Relaxed structures: CuCoTiO4

Biaxial strain was applied to CuCoTiO4 in the (001) plane. Positive strain is tensile. The atoms and the rest of the lattice relaxed, so that the only stress is the imposed one.

CuCoTiO4 (Imma), -0.5% biaxial strain in the (001) plane, relaxed in PBEsol (VASP):
{"group": "Imma", "cell": {"a": 5.771, "b": 5.886, "c": 8.093}, "sites": [["Co", "4c", 0.25, 0.25, 0.25], ["Cu", "4e", 0, 0.25, 0.8636], ["O", "8h", 0, 0.0345, 0.2579], ["O", "8i", 0.2277, 0.25, 0.4901], ["Ti", "4b", 0, 0, 0.5]]}

CuCoTiO4 (Imma), -1% biaxial strain in the (001) plane, relaxed in PBEsol (VASP):
{"group": "Imma", "cell": {"a": 5.742, "b": 5.856, "c": 8.145}, "sites": [["Co", "4c", 0.25, 0.25, 0.25], ["Cu", "4e", 0, 0.25, 0.8639], ["O", "8h", 0, 0.0331, 0.2592], ["O", "8i", 0.2292, 0.25, 0.4888], ["Ti", "4b", 0, 0, 0.5]]}

CuCoTiO4 (Imma), -1.5% biaxial strain in the (001) plane, relaxed in PBEsol (VASP):
{"group": "Imma", "cell": {"a": 5.713, "b": 5.827, "c": 8.197}, "sites": [["Co", "4c", 0.25, 0.25, 0.25], ["Cu", "4e", 0, 0.25, 0.6357], ["O", "8h", 0, 0.0317, 0.2396], ["O", "8i", 0.2306, 0.25, 0.0123], ["Ti", "4a", 0, 0, 0]]}

CuCoTiO4 (Imma), -1.5% biaxial strain in the (001) plane, other dimensions held, relaxed in PBEsol (VASP):
{"group": "Imma", "cell": {"a": 5.713, "b": 5.827, "c": 8.04}, "sites": [["Co", "4c", 0.25, 0.25, 0.25], ["Cu", "4e", 0, 0.25, 0.8632], ["O", "8h", 0, 0.0336, 0.2573], ["O", "8i", 0.2296, 0.25, 0.49], ["Ti", "4b", 0, 0, 0.5]]}
